Relaxed structures: BaAlGaB2O7

A uniaxial stress strained BaAlGaB2O7 along [11-20]. Positive strain is tensile. The atoms and the rest of the lattice relaxed, so that the only stress is the imposed one.

BaAlGaB2O7 (R3), relaxed in r2SCAN+D4:
{"group": "R3", "cell": {"a": 5.026, "c": 24.922}, "sites": [["Al", "3a", 0, 0, 0.5691], ["B", "3a", 0, 0, 0.2635], ["B", "3a", 0, 0, 0.7365], ["Ba", "3a", 0, 0, 0.9967], ["Ga", "3a", 0, 0, 0.432], ["O", "3a", 0, 0, 0.502], ["O", "9b", 0.0258, 0.4606, 0.9332], ["O", "9b", 0.0922, 0.3702, 0.4002]]}

BaAlGaB2O7 (R3), -1.2% uniaxial strain along [11-20], relaxed in r2SCAN:
12
Lattice="-2.4832 -0.0268 -4.3605 -2.4897 0.0081 4.3643 2.5174 8.3828 1.4861" pbc="T T T"
O -1.226 1.665 -2.494
Al -2.435 2.448 -1.477
O -1.381 6.58 -0.145
Ba -4.947 0.049 0.016
O -2.118 1.783 0.122
B -0.028 6.601 0.079
O 0.417 6.794 1.371
B -2.419 1.767 1.453
O -1.412 1.625 2.373
O -0.025 4.145 2.755
Ga -0.019 5.882 2.938
O -1.645 6.656 3.389

BaAlGaB2O7 (R3), -1.2% uniaxial strain along [11-20], relaxed in PBEsol:
12
Lattice="-2.4798 -0.0257 -4.358 -2.4806 0.0156 4.3585 2.4974 8.3947 1.4923" pbc="T T T"
O -1.295 1.667 -2.531
Al -2.46 2.451 -1.454
O -1.366 6.659 -0.151
O -2.123 1.714 0.122
B -0.006 6.622 0.055
O 0.481 6.748 1.342
B -2.46 1.766 1.452
O -1.484 1.685 2.412
O 0.015 4.157 2.864
Ga 0.004 5.903 2.937
O -1.633 6.692 3.336
Ba -2.461 0.079 4.364

BaAlGaB2O7 (R3), +1.2% uniaxial strain along [11-20], relaxed in r2SCAN:
12
Lattice="-2.5458 0.0235 -4.3375 -2.5478 -0.0013 4.3388 2.5103 8.2546 1.4212" pbc="T T T"
O -1.348 1.718 -2.452
Al -2.599 2.431 -1.437
O -2.573 4.1 -1.272
O -1.315 6.683 -0.315
Ba -0.027 0.082 -0.016
B 0.029 6.542 -0.048
O -2.382 1.557 0.084
O 0.497 6.491 1.238
B -2.608 1.736 1.425
O -1.556 1.71 2.295
Ga 0.007 5.815 2.891
O -1.605 6.669 3.262

BaAlGaB2O7 (R3), +1.2% uniaxial strain along [11-20], relaxed in PBEsol:
12
Lattice="-2.5406 0.0208 -4.3375 -2.5403 -0.0178 4.3374 2.5355 8.2811 1.4086" pbc="T T T"
O -1.314 1.664 -2.47
Al -2.548 2.425 -1.448
O -2.551 4.104 -1.445
O -1.355 6.654 -0.278
Ba -0.017 0.074 -0.002
B 0.003 6.565 -0.047
O -2.253 1.648 0.113
O 0.49 6.611 1.242
B -2.546 1.72 1.451
O -1.525 1.646 2.368
Ga -0.003 5.832 2.86
O -1.65 6.63 3.234

BaAlGaB2O7 (R3), +2.4% uniaxial strain along [11-20], relaxed in r2SCAN:
12
Lattice="-2.5754 0.0363 -4.3219 -2.5786 -0.0098 4.3239 2.5327 8.1863 1.395" pbc="T T T"
O -1.353 1.721 -2.416
Al -2.645 2.411 -1.433
O -2.618 4.076 -1.223
O -1.302 6.657 -0.357
B 0.04 6.498 -0.077
Ba -0.042 0.088 -0.02
O -2.464 1.504 0.072
O 0.503 6.409 1.207
B -2.654 1.713 1.414
O -1.573 1.702 2.251
Ga 0.009 5.773 2.871
O -1.606 6.637 3.233

BaAlGaB2O7 (R3), +2.4% uniaxial strain along [11-20], relaxed in PBEsol:
12
Lattice="-2.5687 0.0403 -4.3108 -2.5725 -0.0101 4.3132 2.5204 8.192 1.3873" pbc="T T T"
O -1.386 1.716 -2.466
Al -2.641 2.415 -1.427
O -2.603 4.085 -1.222
O -1.315 6.674 -0.339
B 0.035 6.509 -0.085
Ba -0.038 0.075 -0.022
O -2.395 1.512 0.08
O 0.527 6.421 1.194
B -2.653 1.714 1.417
O -1.612 1.704 2.311
Ga 0.005 5.779 2.854
O -1.623 6.639 3.192

BaAlGaB2O7 (R3), +2.4% uniaxial strain along [11-20], relaxed in r2SCAN+D4:
12
Lattice="-2.5713 0.0302 -4.3009 -2.575 0.0026 4.3032 2.5184 8.1288 1.4053" pbc="T T T"
O -1.373 1.74 -2.425
Al -2.661 2.398 -1.424
O -2.625 4.046 -1.113
O -1.283 6.631 -0.341
B 0.055 6.45 -0.063
Ba -0.05 0.093 -0.027
O -2.494 1.439 0.052
O 0.526 6.31 1.212
B -2.673 1.71 1.386
O -1.589 1.725 2.215
Ga 0.016 5.736 2.888
O -1.586 6.627 3.231

BaAlGaB2O7 (R3), +2.4% uniaxial strain along [11-20], other dimensions held, relaxed in r2SCAN:
12
Lattice="-2.577 0 -4.3589 -2.577 0 4.3589 2.577 8.336 1.453" pbc="T T T"
O -1.301 1.675 -2.407
Al -2.591 2.433 -1.448
O -2.572 4.116 -1.412
O -1.333 6.69 -0.303
Ba -0.02 0.077 -0.004
B 0.016 6.594 -0.021
O -2.378 1.637 0.116
O 0.457 6.646 1.28
B -2.594 1.744 1.464
O -1.521 1.699 2.321
Ga 0.009 5.868 2.91
O -1.633 6.67 3.316

BaAlGaB2O7 (R3), +2.4% uniaxial strain along [11-20], other dimensions held, relaxed in PBEsol:
12
Lattice="-2.5706 0 -4.348 -2.5706 0 4.348 2.5706 8.3381 1.4493" pbc="T T T"
O -1.317 1.665 -2.45
Al -2.578 2.432 -1.446
O -2.565 4.119 -1.428
O -1.352 6.694 -0.273
Ba -0.021 0.068 -0.002
B 0.008 6.601 -0.02
O -2.301 1.648 0.123
O 0.477 6.664 1.276
B -2.579 1.74 1.465
O -1.541 1.688 2.371
Ga 0.002 5.873 2.9
O -1.656 6.668 3.283
